Crystal record: Al4NbRu5 (P4/m)

This crystal was modelled from Ti4NbRu5 (P4/m; itself made from TiRu by substitution) by replacing Ti by Al.

The DFT code relaxed the cell in PBEsol, with the DFT code's soft PAW datasets, plane waves to 420 eV, Gaussian smearing of 0.1 eV. That geometry also served for r2SCAN. A copy was also relaxed with the machine-learned potential MACE-MPA-0.

Computing times, on virtual CPUs of a shared Intel Xeon (Granite Rapids) server
Method | k-points | One run
PBEsol | 5×5×10 | 48 s on 1 CPU
r2SCAN | 5×5×10 | 3.2 min on 1 CPU
MACE-MPA-0 | n/a | under 1 s on 1 CPU
One run is the wall time to compute the 10-atom cell from scratch, at fixed geometry with those k-points, plus any analysis of its bands, orbitals and charges, which differs between methods.

The density of states is a broadened average over interpolated bands, and can be 20% or more from the value at the Fermi level itself.

Tetragonal, P4/m (No. 83), with a = 6.704 Å, c = 3.039 Å
Al 4j (0.294, 0.104, 0)
Nb 1c (1/2, 1/2, 0)
Ru 4k (0.193, 0.401, 1/2), 1b (0, 0, 1/2)

Formation energy (eV/atom): PBEsol gives −0.637, MACE-MPA-0 gives −0.644
Volume per atom (Å³): PBEsol gives 13.66, MACE-MPA-0 gives 14.22
Bulk modulus (GPa): MACE-MPA-0 gives 217
Density of states at E_F (states/eV per atom): PBEsol gives 0.57, r2SCAN gives 0.50
Highest phonon at Γ (cm⁻¹): PBEsol gives 355, MACE-MPA-0 gives 324

It has no band gap in PBEsol, and the states at the Fermi level are mainly Ru d.

At 0 K, PBEsol finds no imaginary vibration at the zone centre.